Relaxed structures: In

In pure In, one In atom in 32 was replaced by As or Pb. All runs used one cell of 32 atoms, in which the atoms and the lattice relaxed.

In (Im-3m), relaxed in LAK (VASP):
{"group": "Im-3m", "cell": {"a": 3.913}, "sites": [["In", "2a", 0, 0, 0]]}

As substituting for In in In (Im-3m), 1 in 32, relaxed in PBE (Quantum ESPRESSO):
{"group": "Fm-3m", "cell": {"a": 15.207}, "sites": [["As", "4a", 0, 0, 0], ["In", "4b", 0, 0, 0.5], ["In", "8c", 0.25, 0.25, 0.25], ["In", "24d", 0, 0.25, 0.25], ["In", "24e", 0, 0, 0.2547], ["In", "32f", 0.1167, 0.1167, 0.1167], ["In", "32f", 0.1259, 0.1259, 0.3741]]}

Pb substituting for In in In (Im-3m), 1 in 32, relaxed in PBE (Quantum ESPRESSO):
{"group": "Fm-3m", "cell": {"a": 15.286}, "sites": [["In", "4b", 0, 0, 0.5], ["In", "8c", 0.25, 0.25, 0.25], ["In", "24d", 0, 0.25, 0.25], ["In", "24e", 0, 0, 0.2459], ["In", "32f", 0.1239, 0.1239, 0.3761], ["In", "32f", 0.1269, 0.1269, 0.1269], ["Pb", "4a", 0, 0, 0]]}
